Relaxed structures: Ba2ScNbO6

In Ba2ScNbO6, one Sc atom in 4 was replaced by Sr or Zr. All runs used one cell of 40 atoms, in which the atoms and the lattice relaxed.

Sr substituting for Sc in Ba2ScNbO6 (Fm-3m), 1 in 4, spin-polarized, relaxed in PBEsol:
40
Lattice="3.4067 -5.8669 -4.78 -3.3971 -5.865 4.7846 -6.7651 0.0074 -4.8036" pbc="T T T"
Sr -5.047 -5.901 -7.196
O -1.006 -4.4 -6.088
O -0.973 -7.271 -6.045
Ba -3.381 -2.942 -5.936
O -3.391 -5.654 -5.601
Nb -6.729 -8.772 -4.764
Nb -1.677 -5.93 -4.811
O -7.357 -10.325 -3.869
O -0.025 -5.657 -3.897
O -5.033 -8.674 -3.792
O -7.504 -4.456 -3.714
O -4.972 -3.04 -3.707
O -7.594 -7.466 -3.567
O -2.373 -7.314 -3.577
Ba -5.056 -5.826 -3.519
O -2.395 -4.417 -3.46
O -7.182 -1.677 -3.426
Sc -3.387 -8.826 -2.383
Sc -3.38 -2.952 -2.402
O 0.43 -7.464 -1.302
O 0.824 -4.092 -1.261
Ba -1.667 -11.674 -1.246
O -4.27 -7.256 -1.218
Ba -1.753 -5.905 -1.193
O -4.293 -4.429 -1.162
Ba -6.734 -3.048 -1.207
O -1.778 -8.9 -1.094
O -6.732 -5.865 -1.144
O 0.75 -1.395 -1.128
O -1.737 -2.807 -0.991
Nb -5.078 -5.89 -0.006
Nb -0.053 -2.952 -0.017
Ba -8.434 -5.894 1.124
O -3.407 -5.865 1.099
Ba -3.406 -8.803 1.157
O -5.851 -7.298 1.16
O -5.878 -4.461 1.166
Ba -3.451 -3.032 1.23
Sc -1.715 -5.885 2.409
O -2.511 -4.295 3.477
